Relaxed structures from a DFT study of Ba on Al's site in AlAs (F-43m)

They can include metastable forms and reference structures, such as a clean host or a free molecule. Learned potentials proposed many of the starting structures, and made any amorphous part.

A periodic cell (Al26As27Ba, charge -1), relaxed in r2SCAN:
54
Lattice="-8.5181 0 8.5181 0 8.5181 8.5181 -8.5181 8.5181 0" pbc="T T T"
Al -5.675 2.903 2.829
Al -2.863 0.09 2.867
Al -8.557 5.588 2.972
As -4.256 4.335 4.247
As -7.117 7.141 4.235
As -9.921 10.022 4.245
Al -5.653 0.1 5.656
Al -2.831 2.909 5.67
Al -11.369 5.72 5.656
Al -5.7 5.725 5.683
Al -8.526 8.571 5.663
Al -8.548 2.802 5.76
As -7.11 4.296 7.097
As -4.258 7.139 7.099
As -9.94 7.151 7.084
As -12.774 10.025 7.098
As -7.089 9.986 7.087
As -9.921 12.859 7.095
Al -11.282 2.822 8.475
Al -5.742 2.833 8.537
Al -14.076 5.625 8.46
Al -2.965 5.611 8.534
Al -8.511 5.731 8.514
Al -11.36 8.573 8.497
Al -5.666 8.567 8.525
Al -8.515 11.399 8.508
Ba -8.54 16.285 8.667
As -9.926 4.299 9.918
As -12.784 7.146 9.91
As -7.081 7.148 9.944
As -15.602 9.998 9.95
As -9.939 9.99 9.936
As -4.248 10.015 9.922
As -12.865 12.72 9.93
As -7.102 12.855 9.916
As -10.516 15.091 10.503
Al -8.478 2.852 11.298
Al -11.339 5.731 11.325
Al -14.21 8.598 11.332
Al -8.5 8.571 11.357
Al -11.381 11.379 11.375
Al -14.161 14.246 11.378
As -15.607 12.748 12.7
As -9.925 7.144 12.766
As -12.77 9.923 12.78
As -7.101 10.018 12.775
As -12.777 15.748 12.796
As -9.937 12.7 12.879
Al -8.48 5.642 14.076
Al -11.325 8.587 14.22
Al -14.172 11.385 14.168
As -15.191 15.253 15.175
As -9.923 9.934 15.637
As -12.688 12.728 15.608

A periodic cell (Al26As27Ba, charge +1), relaxed in r2SCAN:
54
Lattice="-8.5181 0 8.5181 0 8.5181 8.5181 -8.5181 8.5181 0" pbc="T T T"
Al -5.723 3.024 2.8
Al -2.98 0.323 2.957
Al -8.605 5.639 3.063
As -4.268 4.379 4.25
As -7.129 7.161 4.267
As -9.941 10.068 4.333
Al -5.53 0.279 5.519
Al -5.668 11.315 5.646
Al -2.813 3.032 5.708
Al -11.303 5.585 5.729
Al -5.719 5.728 5.698
Al -8.551 8.554 5.696
As -7.11 4.257 7.09
As -9.944 7.102 7.09
As -4.29 7.162 7.107
As -7.133 9.994 7.106
As -12.7 10.053 7.086
As -9.893 12.998 7.15
Al -13.991 5.651 8.434
Al -5.788 2.753 8.513
Al -8.527 5.665 8.507
Al -11.338 8.552 8.488
Al -5.723 8.555 8.524
Al -8.53 11.44 8.511
Ba -8.534 15.935 8.536
Al -3.076 5.651 8.592
As -9.947 4.263 9.925
As -7.111 7.103 9.923
As -12.769 7.161 9.911
As -15.704 9.855 9.852
As -9.928 9.989 9.908
As -4.358 10.064 9.916
As -12.876 12.634 9.926
As -7.164 12.986 9.881
As -10.583 15.364 10.574
Al -8.513 2.769 11.247
Al -5.747 5.592 11.285
Al -11.338 5.731 11.321
Al -14.249 8.589 11.305
Al -8.507 8.552 11.318
Al -11.389 11.308 11.372
As -7.102 10.046 12.687
As -15.628 12.651 12.685
As -12.756 15.463 12.742
As -9.929 7.164 12.751
As -12.787 9.878 12.771
As -9.94 12.626 12.863
Al -8.445 5.662 13.976
Al -11.323 8.587 14.234
Al -8.529 11.26 14.297
As -15.016 15.384 15.006
As -12.703 12.644 15.609
As -9.868 9.842 15.695
Al -11.264 11.28 17.013

A periodic cell (Al26As27Ba, atomic moments summing to 0.5 μB), relaxed in r2SCAN:
54
Lattice="-8.5181 0 8.5181 0 8.5181 8.5181 -8.5181 8.5181 0" pbc="T T T"
Al -5.699 2.945 2.818
Al -2.919 0.171 2.901
Al -8.576 5.609 3.003
As -4.269 4.348 4.248
As -7.128 7.147 4.247
As -9.938 10.032 4.276
Al -5.613 0.169 5.599
Al -2.835 2.949 5.681
Al -5.714 5.723 5.687
Al -8.546 8.559 5.674
As -7.117 4.279 7.093
As -9.951 7.127 7.084
As -4.277 7.144 7.1
As -12.757 10.033 7.097
As -7.114 9.982 7.092
As -9.92 12.905 7.117
Al -5.767 2.806 8.533
Al -14.038 5.616 8.459
Al -8.527 5.701 8.508
Al -11.36 8.56 8.491
Al -5.697 8.557 8.524
Al -8.529 11.406 8.508
Al -3.016 5.622 8.552
Ba -8.51 16.099 8.553
As -9.942 4.281 9.918
As -12.787 7.148 9.909
As -7.104 7.126 9.932
As -15.661 9.926 9.891
As -9.943 9.982 9.924
As -4.299 10.028 9.919
As -12.871 12.694 9.941
As -7.137 12.902 9.899
As -10.497 15.237 10.478
Al -8.501 2.808 11.268
Al -11.347 5.725 11.322
Al -5.693 5.681 11.344
Al -14.239 8.592 11.314
Al -8.511 8.558 11.341
Al -11.39 11.342 11.374
As -7.114 10.027 12.739
As -15.616 12.698 12.685
As -9.935 7.147 12.761
As -12.785 9.897 12.772
As -12.781 15.646 12.771
As -9.956 12.682 12.862
Al -8.482 5.628 14.024
Al -11.33 8.586 14.226
Al -14.184 11.345 14.164
Al -11.358 14.193 14.196
Al -8.553 11.304 14.278
As -15.094 15.257 15.073
As -12.696 12.687 15.598
As -9.899 9.894 15.661
Al -11.279 11.31 17.001

A periodic cell (Al26As27Ba, charge -1), relaxed in r2SCAN:
54
Lattice="-8.5181 0 8.5181 0 8.5181 8.5181 -8.5181 8.5181 0" pbc="T T T"
Al -5.713 2.941 2.819
Al -2.929 0.107 2.888
As -4.288 4.369 4.236
As -7.156 7.168 4.223
As -9.958 10.045 4.238
Al -5.705 0.125 5.662
Al -2.861 2.946 5.66
Al -5.73 5.755 5.671
Al -8.564 8.592 5.657
Al -8.574 2.812 5.767
As -7.141 4.324 7.087
As -9.979 7.171 7.077
As -4.286 7.162 7.097
As -7.13 10.009 7.085
As -12.806 10.054 7.08
As -9.948 12.898 7.086
Al -11.341 2.876 8.475
Al -5.781 2.85 8.518
Al -3.004 5.621 8.535
Al -8.544 5.756 8.506
Al -11.397 8.604 8.487
Al -5.703 8.589 8.518
Al -8.553 11.433 8.503
Ba -8.736 16.372 8.858
As -9.967 4.34 9.917
As -12.823 7.185 9.905
As -7.115 7.17 9.94
As -9.972 10.015 9.927
As -4.29 10.039 9.92
As -12.908 12.723 9.921
As -7.14 12.894 9.905
As -15.628 10.061 9.974
As -10.668 15.01 10.619
Al -8.517 2.908 11.314
Al -11.375 5.778 11.321
Al -14.242 8.634 11.33
Al -5.678 5.742 11.368
Al -8.534 8.599 11.352
Al -11.418 11.392 11.373
Al -8.598 14.106 11.504
As -15.643 12.806 12.725
As -9.961 7.183 12.766
As -12.812 9.955 12.788
As -7.131 10.047 12.765
As -12.849 15.757 12.82
As -9.975 12.7 12.893
Al -8.498 5.716 14.105
Al -11.361 8.62 14.22
Al -14.217 11.417 14.173
Al -11.408 14.255 14.169
As -15.379 15.457 15.323
As -9.98 9.979 15.645
As -12.756 12.787 15.605
Al -14.149 14.221 16.959

A periodic cell (Al26As27Ba, charge -1), relaxed in r2SCAN:
54
Lattice="-8.5181 0 8.5181 0 8.5181 8.5181 -8.5181 8.5181 0" pbc="T T T"
Al -5.677 2.903 2.816
Al -2.889 0.065 2.893
As -4.235 4.329 4.22
As -7.1 7.147 4.211
As -9.907 10.013 4.222
Al -8.515 8.563 5.648
Al -5.667 0.066 5.661
Al -2.809 2.912 5.652
Al -5.671 5.721 5.654
Al -8.522 2.757 5.783
As -7.089 4.298 7.07
As -9.929 7.132 7.059
As -4.236 7.128 7.087
As -12.756 10.009 7.058
As -7.08 9.973 7.079
As -9.894 12.862 7.072
Al -14.12 5.685 8.436
Al -11.285 2.831 8.484
Al -5.692 2.853 8.491
Al -2.915 5.618 8.515
Al -8.498 5.72 8.495
Al -11.347 8.566 8.471
Al -5.65 8.552 8.509
Al -8.508 11.399 8.49
Ba -8.564 16.418 9.045
As -9.921 4.315 9.918
As -7.065 7.131 9.926
As -12.779 7.168 9.903
As -9.923 9.975 9.912
As -4.248 10.001 9.925
As -12.819 12.715 9.898
As -7.101 12.858 9.901
As -15.459 10.144 10.069
As -10.598 14.989 10.604
Al -8.462 2.92 11.336
Al -11.329 5.758 11.319
Al -8.488 8.558 11.34
Al -14.138 14.224 11.349
Al -14.136 8.634 11.373
Al -11.355 11.367 11.361
Al -8.551 14.057 11.517
As -9.912 7.157 12.767
As -12.717 9.948 12.828
As -7.088 9.999 12.761
As -15.582 12.809 12.751
As -12.803 15.712 12.819
As -9.924 12.656 12.91
Al -8.454 5.71 14.123
Al -14.166 11.394 14.182
Al -11.367 14.212 14.17
Al -11.279 8.587 14.254
As -15.405 15.486 15.385
As -12.712 12.759 15.625
As -9.88 9.908 15.705

A periodic cell (Al63As64Ba, charge -1), relaxed in r2SCAN:
128
Lattice="-11.3574 0 11.3574 0 11.3574 11.3574 -11.3574 11.3574 0" pbc="T T T"
As -9.947 9.935 4.239
As -12.773 12.776 4.247
As -4.257 4.258 4.259
As -7.101 7.098 4.254
Al -5.678 5.677 5.678
Al -8.529 8.515 5.671
Al -11.365 11.347 5.67
Al -5.672 11.336 5.689
Al -17.054 11.355 5.702
Al -14.194 14.189 5.678
Al -8.512 14.183 5.679
Al -11.356 17.004 5.66
As -7.096 4.259 7.098
As -9.937 7.09 7.098
As -4.255 7.096 7.1
As -12.782 9.928 7.094
As -7.103 9.922 7.101
As -15.615 12.777 7.099
As -9.941 12.766 7.096
As -12.78 15.612 7.1
Al -8.521 5.675 8.522
Al -11.36 8.508 8.516
Al -5.675 8.512 8.527
Al -14.199 11.349 8.515
Al -8.518 11.349 8.52
Al -17.031 14.192 8.518
Al -11.357 14.191 8.517
Al -5.672 14.179 8.52
Al -14.189 17.04 8.525
Al -8.51 17.019 8.514
As -9.934 4.252 9.935
As -12.775 7.089 9.939
As -7.097 7.088 9.938
As -15.619 9.931 9.935
As -9.937 9.927 9.941
As -4.246 9.93 9.944
As -18.456 12.779 9.934
As -12.777 12.77 9.94
As -7.095 12.763 9.945
As -15.614 15.613 9.934
As -9.94 15.612 9.942
As -12.767 18.476 9.943
Al -11.354 5.663 11.36
Al -14.198 8.509 11.355
Al -8.511 8.507 11.365
Al -11.356 11.349 11.361
Al -5.668 11.343 11.368
Al -17.044 11.35 11.351
Al -19.855 14.214 11.371
Al -14.199 14.193 11.36
Al -8.515 14.189 11.359
Al -17.076 16.982 11.355
Al -11.359 17.038 11.36
Al -5.649 16.996 11.362
Al -14.305 19.767 11.387
Ba -11.403 22.269 11.538
As -12.776 4.248 12.778
As -15.616 7.091 12.779
As -9.934 7.088 12.781
As -18.471 9.934 12.767
As -12.776 9.928 12.78
As -7.09 9.926 12.787
As -15.619 12.768 12.776
As -9.935 12.77 12.782
As -4.248 12.775 12.777
As -18.451 15.606 12.785
As -12.777 15.613 12.779
As -7.1 15.611 12.784
As -15.704 18.352 12.78
As -9.945 18.479 12.766
As -21.121 12.959 12.94
As -13.293 20.781 13.29
Al -14.19 5.673 14.192
Al -17.042 8.518 14.186
Al -11.351 8.508 14.203
Al -8.511 11.348 14.205
Al -19.843 11.395 14.223
Al -14.197 11.352 14.199
Al -22.684 14.221 14.216
Al -17.04 14.181 14.205
Al -11.357 14.192 14.203
Al -5.676 14.188 14.198
Al -19.87 17.021 14.202
Al -14.207 17.018 14.21
Al -8.526 17.041 14.189
Al -17.026 19.858 14.211
Al -11.396 19.759 14.31
Al -14.28 22.7 14.28
As -12.776 7.089 15.619
As -15.615 9.925 15.615
As -9.93 9.928 15.624
As -12.772 12.766 15.622
As -7.096 12.776 15.621
As -21.289 15.62 15.636
As -15.619 15.594 15.626
As -9.932 15.612 15.617
As -18.454 18.442 15.62
As -18.422 12.759 15.655
As -12.778 18.345 15.715
As -15.681 21.299 15.689
Al -14.187 8.515 17.039
Al -11.348 11.347 17.047
Al -14.199 14.178 17.047
Al -8.516 14.191 17.035
Al -17.035 17.021 17.041
Al -19.865 19.86 17.043
Al -14.206 19.857 17.035
Al -11.353 16.972 17.089
As -15.636 12.755 18.441
As -21.288 18.382 18.397
As -18.422 21.288 18.429
As -12.77 9.93 18.467
As -9.933 12.778 18.458
As -18.45 15.596 18.459
As -12.781 15.591 18.47
As -15.614 18.438 18.462
Al -22.674 19.804 19.796
Al -19.818 22.71 19.819
Al -14.204 11.385 19.864
Al -11.372 14.192 19.877
Al -14.196 17.017 19.88
Al -17.036 19.859 19.871
As -20.963 20.979 20.957
As -12.887 12.893 21.179
As -15.621 15.607 21.297
As -18.387 18.376 21.292
Al -14.198 14.2 22.686
Al -19.794 19.8 22.666

A periodic cell (Al63As64Ba, charge +1), relaxed in r2SCAN:
128
Lattice="-11.3574 0 11.3574 0 11.3574 11.3574 -11.3574 11.3574 0" pbc="T T T"
Al -5.704 2.919 2.848
Al -8.529 5.771 2.83
Al -2.985 0.216 2.986
Al -11.404 8.457 3.037
As -4.263 4.318 4.264
As -7.101 7.162 4.258
As -9.95 9.991 4.266
As -12.765 12.864 4.304
Al -5.672 0.074 5.674
Al -8.505 2.912 5.653
Al -2.846 2.92 5.705
Al -11.337 5.638 5.743
Al -5.678 5.739 5.68
Al -14.191 8.507 5.73
Al -8.53 8.556 5.691
Al -11.375 11.39 5.701
As -7.091 4.313 7.093
As -9.938 7.122 7.106
As -4.256 7.163 7.103
As -12.779 9.957 7.111
As -7.109 9.97 7.11
As -15.607 12.821 7.101
As -9.946 12.811 7.109
As -12.778 15.681 7.131
Al -8.363 0.198 8.366
Al -5.65 2.913 8.508
Al -14.178 5.668 8.534
Al -8.526 5.7 8.528
Al -2.827 5.773 8.532
Al -16.985 8.512 8.521
Al -11.358 8.531 8.529
Al -5.689 8.556 8.531
Al -14.193 11.385 8.519
Al -8.529 11.387 8.53
Al -11.365 14.231 8.526
Al -11.385 2.827 8.57
As -9.935 4.27 9.937
As -12.773 7.11 9.941
As -7.104 7.122 9.94
As -15.603 9.958 9.934
As -9.94 9.958 9.941
As -12.774 12.802 9.94
As -7.109 12.81 9.947
As -18.41 12.857 9.945
As -15.584 15.675 9.934
As -9.947 15.656 9.948
As -4.266 9.991 9.95
As -12.743 18.592 9.976
Al -14.146 2.835 11.325
Al -5.739 5.639 11.341
Al -19.687 8.463 11.314
Al -17.014 11.388 11.34
Al -8.565 2.83 11.388
Al -16.975 5.647 11.375
Al -11.355 5.682 11.357
Al -14.184 8.533 11.355
Al -8.527 8.532 11.359
Al -3.034 8.46 11.407
Al -11.356 11.377 11.358
Al -5.701 11.39 11.375
Al -14.19 14.227 11.35
Al -8.525 14.23 11.366
Al -11.359 17.086 11.36
Ba -11.363 21.715 11.371
As -21.324 12.771 12.748
As -9.974 18.589 12.746
As -12.776 4.273 12.778
As -15.609 7.126 12.776
As -9.939 7.11 12.774
As -18.45 9.99 12.768
As -12.772 9.959 12.774
As -7.109 9.956 12.781
As -15.606 12.808 12.77
As -9.938 12.802 12.776
As -4.305 12.863 12.766
As -18.479 15.597 12.775
As -12.768 15.651 12.77
As -7.129 15.68 12.779
As -15.714 18.361 12.816
As -13.347 20.986 13.351
Al -11.322 2.836 14.148
Al -14.185 5.705 14.187
Al -8.532 5.67 14.181
Al -11.353 8.533 14.186
Al -5.728 8.507 14.193
Al -17.025 8.556 14.186
Al -19.898 11.444 14.175
Al -14.185 11.385 14.187
Al -8.517 11.385 14.195
Al -17.049 14.194 14.196
Al -11.348 14.226 14.192
Al -14.215 17 14.218
As -12.774 7.126 15.611
As -15.606 9.97 15.608
As -9.932 9.957 15.604
As -18.448 12.774 15.627
As -12.768 12.807 15.608
As -7.1 12.821 15.608
As -21.296 15.602 15.596
As -15.628 15.594 15.63
As -9.932 15.674 15.587
As -18.464 18.431 15.609
As -12.813 18.36 15.717
As -15.656 21.255 15.658
Al -11.372 5.647 16.977
Al -8.518 8.512 16.987
Al -14.184 8.557 17.027
Al -17.036 11.364 17.038
Al -11.338 11.388 17.015
Al -19.877 14.197 17.025
Al -17.035 17.028 17.037
Al -14.194 14.193 17.052
As -9.943 12.855 18.412
As -18.445 15.599 18.447
As -21.256 18.371 18.363
As -18.398 21.26 18.4
As -12.766 9.991 18.451
As -15.625 12.774 18.451
As -12.772 15.595 18.482
As -15.607 18.43 18.466
Al -11.31 8.466 19.69
Al -14.173 11.444 19.901
Al -17.023 14.197 19.878
Al -19.857 17.007 19.859
As -20.741 20.998 20.746
As -12.746 12.768 21.329
As -15.594 15.601 21.298
As -18.36 18.37 21.259

A periodic cell (Al63As64Ba, atomic moments summing to 0.5 μB), relaxed in r2SCAN:
128
Lattice="-11.3574 0 11.3574 0 11.3574 11.3574 -11.3574 11.3574 0" pbc="T T T"
Al -5.622 5.62 0.013
Al -5.692 2.864 2.845
Al -8.528 5.718 2.83
Al -2.952 0.089 2.954
Al -11.399 8.417 2.994
As -9.951 9.95 4.249
As -4.262 4.276 4.263
As -7.103 7.119 4.255
As -12.774 12.81 4.277
Al -0.01 5.625 5.628
Al -5.678 0.029 5.682
Al -8.513 2.863 5.667
Al -2.843 2.865 5.693
Al -11.345 5.618 5.738
Al -5.679 5.697 5.679
Al -14.203 8.501 5.704
Al -8.53 8.526 5.679
Al -5.676 11.338 5.682
Al -11.373 11.357 5.681
Al -8.518 14.174 5.67
As -7.094 4.276 7.096
As -9.936 7.098 7.103
As -4.256 7.119 7.102
As -12.78 9.935 7.103
As -7.108 9.936 7.106
As -15.612 12.794 7.103
As -9.946 12.774 7.1
As -12.781 15.635 7.117
Al -8.405 0.089 8.408
Al -5.664 2.865 8.515
Al -8.525 5.675 8.526
Al -2.829 5.72 8.53
Al -17.013 8.502 8.513
Al -11.36 8.511 8.523
Al -5.681 8.525 8.529
Al -14.199 11.36 8.517
Al -8.526 11.358 8.526
Al -11.36 14.197 8.52
Al -5.668 14.172 8.521
Al -8.508 16.997 8.51
As -9.938 4.251 9.939
As -12.775 7.09 9.94
As -7.103 7.097 9.937
As -15.612 9.935 9.936
As -9.941 9.934 9.943
As -4.254 9.948 9.949
As -18.437 12.81 9.942
As -12.778 12.778 9.938
As -7.101 12.773 9.947
As -15.598 15.635 9.935
As -9.947 15.621 9.948
As -12.755 18.526 9.961
Al -5.731 5.624 11.348
Al -19.724 8.42 11.317
Al -17.034 11.357 11.344
Al -11.357 5.664 11.359
Al -2.988 8.424 11.396
Al -14.193 8.511 11.355
Al -8.522 8.511 11.362
Al -11.357 11.357 11.359
Al -5.681 11.356 11.373
Al -19.902 14.182 11.383
Al -14.195 14.197 11.356
Al -8.52 14.197 11.361
Al -11.358 17.053 11.358
Ba -11.341 21.878 11.384
As -12.777 4.251 12.778
As -15.613 7.098 12.779
As -9.938 7.09 12.778
As -12.773 9.934 12.775
As -7.102 9.934 12.782
As -18.466 9.95 12.766
As -21.273 12.816 12.798
As -15.615 12.774 12.77
As -9.936 12.778 12.78
As -4.278 12.808 12.776
As -18.472 15.587 12.78
As -12.768 15.62 12.769
As -7.116 15.633 12.782
As -15.706 18.351 12.801
As -9.96 18.524 12.757
As -13.301 20.885 13.303
Al -14.19 5.676 14.19
Al -17.037 8.527 14.185
Al -11.354 8.511 14.194
Al -19.889 11.412 14.184
Al -14.19 11.358 14.191
Al -8.515 11.359 14.201
Al -22.689 14.182 14.17
Al -17.046 14.174 14.199
Al -11.354 14.197 14.197
Al -19.881 17.017 14.193
Al -14.206 16.996 14.209
Al -17.057 19.86 14.205
As -12.779 7.098 15.613
As -15.609 9.936 15.608
As -9.934 9.934 15.614
As -18.444 12.75 15.63
As -12.769 12.773 15.616
As -7.101 12.792 15.615
As -21.293 15.587 15.601
As -15.62 15.582 15.624
As -9.934 15.633 15.601
As -18.456 18.429 15.618
As -12.8 18.346 15.714
As -15.669 21.279 15.673
Al -14.187 8.526 17.035
Al -11.342 11.356 17.035
Al -14.196 14.172 17.049
Al -17.036 17.009 17.038
Al -19.869 19.86 17.017
As -9.94 12.807 18.438
As -21.274 18.354 18.369
As -18.401 21.279 18.405
As -12.767 9.948 18.463
As -15.624 12.748 18.451
As -18.451 15.582 18.454
As -12.777 15.578 18.48
As -15.614 18.426 18.46
Al -11.319 8.428 19.731
Al -14.179 11.406 19.895
Al -11.381 14.171 19.911
Al -14.188 17.013 19.885
As -20.78 20.896 20.782
As -12.786 12.795 21.288
As -15.595 15.58 21.296
As -18.362 18.348 21.274
Al -14.163 14.172 22.692

A periodic cell (Al63As64Ba, charge -1), relaxed in r2SCAN:
128
Lattice="-11.3574 0 11.3574 0 11.3574 11.3574 -11.3574 11.3574 0" pbc="T T T"
Al -5.675 5.656 0.017
Al -2.836 5.672 2.838
As -9.945 9.947 4.24
As -12.772 12.775 4.243
As -4.26 4.255 4.26
As -7.101 7.101 4.259
Al -11.348 5.623 5.729
Al -5.681 5.675 5.682
Al -8.53 8.52 5.672
Al -2.831 8.52 5.686
Al -11.368 11.349 5.676
Al -5.676 11.339 5.695
Al -17.074 11.354 5.719
Al -14.198 14.185 5.677
Al -8.518 14.188 5.686
Al -11.37 17.019 5.685
As -7.1 4.257 7.101
As -9.935 7.096 7.1
As -4.259 7.099 7.101
As -12.785 9.926 7.098
As -7.104 9.923 7.106
As -15.619 12.775 7.1
As -9.945 12.767 7.102
As -12.791 15.607 7.109
Al -8.519 5.682 8.521
Al -11.363 8.507 8.52
Al -5.673 8.517 8.531
Al -14.204 11.347 8.517
Al -8.522 11.347 8.525
Al -17.032 14.19 8.518
Al -11.364 14.189 8.524
Al -5.678 14.184 8.527
Al -14.196 17.04 8.529
Al -8.515 17.024 8.52
As -9.93 4.254 9.932
As -12.78 7.084 9.942
As -7.099 7.095 9.938
As -15.622 9.927 9.94
As -9.942 9.926 9.945
As -4.243 9.942 9.945
As -18.46 12.779 9.933
As -12.783 12.766 9.943
As -7.1 12.765 9.949
As -15.616 15.61 9.934
As -9.943 15.612 9.944
As -12.769 18.475 9.943
Al -17.075 16.987 11.35
Al -11.354 5.661 11.36
Al -14.201 8.506 11.359
Al -8.517 8.505 11.367
Al -11.363 11.346 11.365
Al -5.673 11.345 11.371
Al -17.045 11.354 11.354
Al -19.844 14.226 11.37
Al -14.201 14.192 11.362
Al -8.523 14.188 11.366
Al -11.364 17.037 11.364
Al -14.304 19.77 11.382
Ba -11.523 22.375 11.633
As -12.778 4.249 12.782
As -15.62 7.093 12.786
As -9.937 7.083 12.785
As -18.47 9.941 12.774
As -12.782 9.926 12.785
As -7.095 9.924 12.789
As -15.621 12.77 12.78
As -9.941 12.765 12.786
As -4.246 12.775 12.776
As -18.443 15.619 12.784
As -12.782 15.614 12.785
As -7.109 15.609 12.793
As -15.706 18.354 12.774
As -9.946 18.479 12.768
As -21.094 12.993 12.966
As -13.335 20.742 13.334
Al -17.044 8.522 14.19
Al -11.356 8.505 14.204
Al -8.515 11.345 14.207
Al -19.832 11.404 14.231
Al -14.201 11.35 14.204
Al -22.679 14.239 14.231
Al -17.042 14.187 14.207
Al -11.36 14.192 14.204
Al -5.678 14.185 14.199
Al -19.875 17.016 14.208
Al -14.209 17.026 14.213
Al -8.53 17.044 14.196
Al -17.032 19.853 14.211
Al -11.387 19.764 14.312
Al -14.299 22.695 14.299
As -12.782 7.091 15.623
As -15.62 9.926 15.622
As -9.936 9.925 15.625
As -12.777 12.768 15.624
As -7.1 12.775 15.621
As -15.62 15.597 15.627
As -9.933 15.612 15.618
As -18.459 18.438 15.623
As -18.418 12.768 15.666
As -21.299 15.64 15.662
As -12.773 18.349 15.718
As -15.704 21.294 15.707
Al -11.351 11.35 17.048
Al -14.201 14.184 17.049
Al -8.519 14.19 17.034
Al -17.039 17.018 17.045
Al -19.875 19.853 17.043
Al -14.209 19.854 17.038
As -15.645 12.765 18.44
As -21.298 18.4 18.421
As -18.44 21.276 18.443
As -12.773 9.937 18.469
As -9.933 12.779 18.46
As -18.457 15.599 18.467
As -12.781 15.608 18.46
As -15.619 18.438 18.466
Al -22.675 19.831 19.824
Al -19.832 22.701 19.831
Al -14.211 11.396 19.855
Al -11.371 14.21 19.863
Al -14.202 17.016 19.882
Al -17.04 19.855 19.878
As -12.916 12.936 21.147
As -21.062 21.084 21.056
As -15.646 15.63 21.306
As -18.412 18.397 21.303
Al -14.214 14.221 22.682
Al -19.822 19.831 22.67

A periodic cell (Al63As64Ba, charge -1), relaxed in r2SCAN:
128
Lattice="-11.3574 0 11.3574 0 11.3574 11.3574 -11.3574 11.3574 0" pbc="T T T"
Al -5.664 5.655 0.022
Al -8.526 5.691 2.846
Al -2.832 5.677 2.848
Al -5.683 8.525 2.842
Al -5.677 2.834 2.851
Al -14.291 11.347 2.943
As -9.942 9.952 4.248
As -4.257 4.26 4.27
As -7.097 7.104 4.267
As -12.771 12.781 4.255
Al -8.514 2.84 5.686
Al -11.348 5.628 5.739
Al -5.677 5.681 5.69
Al -8.526 8.524 5.679
Al -2.829 8.522 5.693
Al -5.666 11.344 5.709
Al -17.062 11.358 5.723
Al -11.364 11.354 5.685
Al -14.195 14.19 5.688
Al -8.513 14.191 5.693
Al -11.361 17.021 5.694
As -7.094 4.262 7.11
As -9.931 7.099 7.108
As -4.255 7.103 7.111
As -12.78 9.932 7.108
As -7.101 9.927 7.113
As -15.616 12.779 7.111
As -9.94 12.772 7.11
As -12.786 15.613 7.116
Al -11.366 2.853 8.519
Al -14.195 5.662 8.535
Al -8.515 5.685 8.531
Al -17.033 8.504 8.529
Al -11.358 8.511 8.529
Al -5.673 8.52 8.538
Al -19.823 11.349 8.479
Al -14.2 11.351 8.528
Al -8.517 11.352 8.532
Al -17.028 14.195 8.53
Al -11.359 14.193 8.531
Al -5.671 14.188 8.534
Al -14.193 17.042 8.538
Al -8.511 17.026 8.528
As -9.926 4.261 9.944
As -7.091 7.095 9.95
As -18.455 12.783 9.944
As -15.614 15.617 9.947
As -12.773 7.09 9.952
As -15.617 9.932 9.95
As -9.936 9.929 9.955
As -4.245 9.945 9.951
As -12.778 12.771 9.953
As -7.095 12.769 9.956
As -9.939 15.615 9.954
As -12.768 18.478 9.951
Al -11.35 5.666 11.372
Al -14.196 8.509 11.369
Al -8.509 8.509 11.377
Al -11.357 11.35 11.375
Al -5.669 11.35 11.38
Al -17.041 11.357 11.365
Al -19.835 14.237 11.378
Al -14.199 14.197 11.372
Al -8.517 14.192 11.373
Al -17.067 16.995 11.368
Al -11.36 17.042 11.371
Al -14.298 19.782 11.388
Ba -11.448 22.375 11.648
As -12.775 4.254 12.792
As -15.618 7.096 12.794
As -9.931 7.09 12.796
As -18.468 9.944 12.782
As -12.776 9.929 12.796
As -7.09 9.929 12.8
As -15.617 12.774 12.791
As -9.935 12.771 12.797
As -4.247 12.782 12.787
As -18.435 15.625 12.796
As -12.778 15.618 12.794
As -7.104 15.616 12.799
As -15.697 18.367 12.784
As -9.942 18.484 12.775
As -21.072 13.016 12.993
As -13.309 20.773 13.318
Al -11.35 8.508 14.218
Al -8.509 11.35 14.219
Al -19.824 11.41 14.246
Al -14.196 11.355 14.214
Al -22.68 14.245 14.243
Al -17.036 14.191 14.218
Al -11.356 14.197 14.215
Al -19.871 17.02 14.219
Al -14.205 17.031 14.221
Al -17.027 19.859 14.223
Al -11.387 19.769 14.319
As -12.777 7.092 15.635
As -15.616 9.932 15.63
As -9.931 9.931 15.637
As -12.772 12.773 15.636
As -7.094 12.779 15.634
As -15.614 15.602 15.639
As -9.931 15.62 15.629
As -18.455 18.444 15.635
As -18.407 12.77 15.68
As -21.295 15.643 15.671
As -12.773 18.356 15.726
As -15.692 21.302 15.71
Al -14.205 19.862 17.048
Al -11.347 11.354 17.06
Al -14.195 14.188 17.061
Al -17.034 17.024 17.056
Al -19.869 19.86 17.056
As -21.294 18.401 18.428
As -18.427 21.284 18.447
As -12.772 9.939 18.477
As -15.634 12.767 18.454
As -9.927 12.785 18.469
As -18.452 15.602 18.475
As -12.775 15.609 18.473
As -15.612 18.443 18.477
Al -22.676 19.831 19.828
Al -14.203 11.398 19.87
As -21.039 21.065 21.042
As -12.897 12.925 21.172
As -15.635 15.627 21.314
As -18.401 18.395 21.307
Al -14.206 14.22 22.694
Al -19.812 19.829 22.675
